Relaxed structures: MnFe14Ga

One point defect at a time was put into MnFe14Ga: Fe vacancy (site 3 of 6); Fe vacancy (site 6 of 6). The perfect cell has 32 atoms. Its lattice was held, and the atoms relaxed.

MnFe14Ga (Cmmm), spin-polarized, relaxed in r2SCAN:
{"group": "Cmmm", "cell": {"a": 5.783, "b": 8.177, "c": 8.111}, "sites": [["Fe", "2c", 0, 0.5, 0.5], ["Fe", "2d", 0, 0, 0.5], ["Fe", "4e", 0.25, 0.25, 0], ["Fe", "4f", 0.25, 0.25, 0.5], ["Fe", "8n", 0, 0.2483, 0.2476], ["Fe", "8o", 0.2497, 0.5, 0.2582], ["Ga", "2b", 0, 0.5, 0], ["Mn", "2a", 0, 0, 0]]}

MnFe14Ga (Cmmm), spin-polarized, relaxed in PBEsol:
{"group": "Cmmm", "cell": {"a": 5.61, "b": 7.927, "c": 7.924}, "sites": [["Fe", "2c", 0, 0.5, 0.5], ["Fe", "2d", 0, 0, 0.5], ["Fe", "4e", 0.25, 0.25, 0], ["Fe", "4f", 0.25, 0.25, 0.5], ["Fe", "8n", 0, 0.2518, 0.2493], ["Fe", "8o", 0.2454, 0, 0.2538], ["Ga", "2b", 0, 0.5, 0], ["Mn", "2a", 0, 0, 0]]}

A neutral Fe vacancy (site 3 of 6) in MnFe14Ga (Cmmm), 32-atom cell, spin-polarized, relaxed in r2SCAN:
{"group": "C2/m", "cell": {"a": 10.015, "b": 16.222, "c": 5.783, "beta": 125.27}, "sites": [["Fe", "2a", 0, 0, 0], ["Fe", "2c", 0, 0, 0.5], ["Fe", "2d", 0, 0.5, 0.5], ["Fe", "4e", 0.25, 0.25, 0], ["Fe", "4f", 0.25, 0.25, 0.5], ["Fe", "4g", 0, 0.2506, 0], ["Fe", "4h", 0, 0.2515, 0.5], ["Fe", "8j", 0.001, 0.3797, 0.762], ["Fe", "8j", 0.0032, 0.124, 0.7557], ["Fe", "8j", 0.2436, 0.1318, 0.7412], ["Fe", "8j", 0.2468, 0.3737, 0.7462], ["Ga", "4i", 0.2379, 0.5, 0.4731], ["Mn", "4i", 0.2345, 0.5, 0.0037]]}

A neutral Fe vacancy (site 3 of 6) in MnFe14Ga (Cmmm), 32-atom cell, spin-polarized, relaxed in PBEsol:
{"group": "C2/m", "cell": {"a": 9.712, "b": 15.849, "c": 5.61, "beta": 125.29}, "sites": [["Fe", "2a", 0, 0, 0], ["Fe", "2c", 0, 0, 0.5], ["Fe", "2d", 0, 0.5, 0.5], ["Fe", "4e", 0.25, 0.25, 0], ["Fe", "4f", 0.25, 0.25, 0.5], ["Fe", "4g", 0, 0.2506, 0], ["Fe", "4h", 0, 0.2515, 0.5], ["Fe", "8j", 0.0002, 0.3783, 0.2428], ["Fe", "8j", 0.0014, 0.1247, 0.2498], ["Fe", "8j", 0.2471, 0.1283, 0.7526], ["Fe", "8j", 0.248, 0.3752, 0.7491], ["Ga", "4i", 0.2327, 0.5, 0.46], ["Mn", "4i", 0.2453, 0.5, 0.9952]]}

A neutral Fe vacancy (site 6 of 6) in MnFe14Ga (Cmmm), 32-atom cell, spin-polarized, relaxed in r2SCAN (doubtful: the result may have an error that comes from the set-up or the analysis):
31
Lattice="-5.7829 0 0 0 -8.177 0 2.8914 4.0885 8.1112" pbc="T T T"
Fe -1.443 -6.193 0.041
Fe -1.443 -1.984 0.041
Ga -3.003 0 0.115
Mn -5.61 0 0.199
Fe -2.967 -6.182 2.011
Fe 0.04 -6.187 2.026
Fe -2.967 -1.995 2.011
Fe 0.04 -1.99 2.026
Fe -4.351 -4.088 2.083
Fe -1.44 -4.088 2.1
Fe -1.476 0 2.059
Fe -2.974 0 3.942
Fe 0.092 0 3.893
Fe -1.457 -2.027 4.032
Fe -1.457 2.027 4.032
Fe 1.448 -6.071 4.087
Fe -2.883 -4.088 4.064
Fe -0.015 -4.088 4.063
Fe 1.448 -2.106 4.087
Fe -1.437 0 5.987
Fe 1.439 0 5.97
Fe -1.444 -4.088 6.062
Fe 1.479 -4.088 6.125
Fe -2.89 -2.043 6.098
Fe 0.009 -2.031 6.089
Fe -2.89 2.043 6.098
Fe 0.009 2.031 6.089
Fe -1.426 -1.97 8.055
Mn 0.038 0 8.102
Ga 2.839 0 8.083
Fe -1.426 1.97 8.055

A neutral Fe vacancy (site 6 of 6) in MnFe14Ga (Cmmm), 32-atom cell, spin-polarized, relaxed in PBEsol (doubtful: the result may have an error that comes from the set-up or the analysis):
31
Lattice="-5.6104 0 0 0 -7.9273 0 2.8052 3.9636 7.9244" pbc="T T T"
Fe -1.416 -5.979 0.015
Fe -1.416 -1.948 0.015
Mn -5.572 0 0.064
Ga -2.924 0 0.17
Fe -2.839 -5.991 1.977
Fe 0.03 -5.956 1.962
Fe -4.171 -3.964 2.01
Fe -1.421 -3.964 2.012
Fe 0.03 -1.971 1.962
Fe -2.839 -1.937 1.977
Fe -1.347 0 2.01
Fe -1.396 -1.973 3.946
Fe -2.833 0 3.893
Fe 0.046 0 3.881
Fe -1.396 1.973 3.946
Fe 1.4 -5.93 3.968
Fe -2.798 -3.964 3.974
Fe 0.004 -3.964 3.973
Fe 1.4 -1.998 3.968
Fe -2.805 -1.97 5.945
Fe 0.006 -1.992 5.939
Fe -1.375 0 5.879
Fe 1.38 0 5.882
Fe -2.805 1.97 5.945
Fe 0.006 1.992 5.939
Fe -1.409 -3.964 5.954
Fe 1.42 -3.964 5.965
Fe -1.395 -1.947 7.896
Mn 0.004 0 7.911
Ga 2.784 0 7.906
Fe -1.395 1.947 7.896
